Relaxed structures: Ti3Mo5

The crystal structure of Ti3Mo5 was changed from Cmmm to P4/mmm or Pbam. The composition was held, and the atoms and the lattice relaxed within each structure's symmetry.

Ti3Mo5 (Pbam), relaxed in PBEsol (VASP):
{"group": "Pbam", "cell": {"a": 5.304, "b": 10.417, "c": 4.469}, "sites": [["Mo", "2c", 0, 0.5, 0], ["Mo", "4g", 0.1536, 0.7415, 0], ["Mo", "4h", 0.1631, 0.1304, 0.5], ["Ti", "2a", 0, 0, 0], ["Ti", "4h", 0.1643, 0.3881, 0.5]]}
